NdAlSiGe (P3m1)

This crystal was derived from LaAlSi2 (P-3m1) by replacing La by Nd, then replacing 50% of the Si by Ge in an ordered pattern. The last PBEsol run on this cell left a force of 0.08 eV/Å, so it isn't at rest in the electronic state that this run found.

Method
Our DFT code relaxed the cell in PBEsol, with our DFT code's soft PAW datasets, plane waves to 420 eV, Gaussian smearing of 0.1 eV. A copy was also relaxed with the machine-learned potential MACE-MPA-0.

Computing times, on virtual CPUs of a shared AMD EPYC server
Method | k-points | One run
PBEsol (our DFT code) | 11×11×4 | 1.7 min on 4 CPUs
MACE-MPA-0 | n/a | under 1 s on 1 CPU
One run is the wall time to compute the 8-atom cell from scratch, at fixed geometry with those k-points, plus any analysis of its bands, orbitals and charges, which differs between methods.

PBEsol: Without U the 4f levels lie too near the Fermi level. The density of states is a broadened average over interpolated bands, and can be 20% or more from the value at the Fermi level itself. The spins were started parallel, and another order may lie lower.

Structure
Trigonal, P3m1 (No. 156), with a = 4.163 Å, c = 11.036 Å
Al 1b (1/3, 2/3, 0.4121), 1c (2/3, 1/3, 0.5815)
Ge 1b (1/3, 2/3, 0.0227), 1b (1/3, 2/3, 0.6496)
Si 1c (2/3, 1/3, 0.9791), 1c (2/3, 1/3, 0.3507)
Nd 1a (0, 0, 0.1878), 1a (0, 0, 0.8164)

Properties
Formation energy (eV/atom): PBEsol gives −0.530, MACE-MPA-0 gives −0.484
Spin moment per atom (μB): PBEsol gives 0.87
Volume per atom (Å³): PBEsol gives 20.71, MACE-MPA-0 gives 21.53
Bulk modulus (GPa): MACE-MPA-0 gives 74
Density of states within 0.4 eV of E_F (states/eV per atom): PBEsol gives 1.64

It has no band gap in PBEsol, and the states at the Fermi level are mainly Nd f. r2SCAN in the program VASP has no result, as it failed a test of convergence. SCAN+rVV10 in the program VASP has no result, as it failed a test of convergence.

Stability
At 0 K, MACE-MPA-0 finds no imaginary vibration in a supercell of 32 atoms. Its PBEsol energy of mixing from NdAlSi2 and NdAlGe2 in the P-3m1 structure is +9 meV/atom.